Crystal record: Ag2Al2STe3 (C2)

The starting structure is a calculated one, made by putting other elements into a structure from the Materials Project or the Crystallography Open Database and relaxing it with the learned potential PET-OMat.

Method
Structure relaxed by HSE06 in our DFT code. Also run on that structure: TASK (GPAW). Relaxed separately: r2SCAN (our DFT code) and the machine-learned potential PET-OMAD-S.

Computing times, on virtual CPUs of a shared Intel Xeon server
Method | k-points | One run
HSE06 (our DFT code) | 3×3×3 | 3.4 min on 1 CPU
r2SCAN (our DFT code) | 5×5×5 | 3.4 min on 1 CPU
mBJ (VASP) | 5×5×5 | not given
TASK (GPAW) | 5×5×5 | not given
DD-r2SCANH (VASP) | 3×3×3 | not given
PET-OMAD-S | n/a | under 1 s on 1 CPU
One run is the wall time to compute the 8-atom cell from scratch, at fixed geometry with those k-points, plus any analysis of its bands, orbitals and charges, which differs between methods. One run of DD-r2SCANH (VASP) leaves out the run for its permittivity. Semilocal runs correct the energies, forces and stresses of HSE06 (our DFT code) for a coarse k-mesh, and a single run's time leaves them out.

Spin-orbit coupling is left out of the properties listed below, though the crystal holds Te. The formation energy's elemental references include the S8 molecule. TASK is a meta-GGA for band gaps, whose exchange depends strongly on the kinetic energy density, with LDA correlation. The HSE06 k-mesh is coarse, which can put its gap about 0.05 eV off.

Properties
Property | Method and value
Band gap (eV) | HSE06 gives 2.14, r2SCAN gives 1.71, TASK gives 2.59
Formation energy (eV/atom) | HSE06 gives −0.578, r2SCAN gives −0.539, PET-OMAD-S gives −0.382
Volume per atom (Å³) | HSE06 gives 28.22, r2SCAN gives 28.08, PET-OMAD-S gives 27.33
Bulk modulus (GPa) | PET-OMAD-S gives 49
Harmonic-mean electron mass (m_e) | r2SCAN gives 0.175, TASK gives 0.222
Harmonic-mean hole mass (m_e) | r2SCAN gives 0.36, TASK gives 0.43
Shear modulus (GPa) | PET-OMAD-S gives 17

In HSE06 the gap is direct. LDA in the program GPAW disagrees on the band gap, giving 1.01 eV.

Stability
At 0 K, HSE06 finds no imaginary vibration at the zone centre.

Structure
Monoclinic, C2 (No. 5), with a = 12.996 Å, b = 6.294 Å, c = 6.174 Å, β = 116.6°
Al 4c (0.1174, 0.461, 0.386)
S 2b (0, 0.270, 1/2)
Ag 4c (0.3849, 0.499, 0.156)
Te 2a (0, 0.694, 0), 4c (0.2497, 0.221, 0.271)

Al has 1 S at 2.29 and 3 Te at 2.61 to 2.63 Å; Ag has 1 S at 2.61 and 3 Te at 2.79 to 2.85 Å.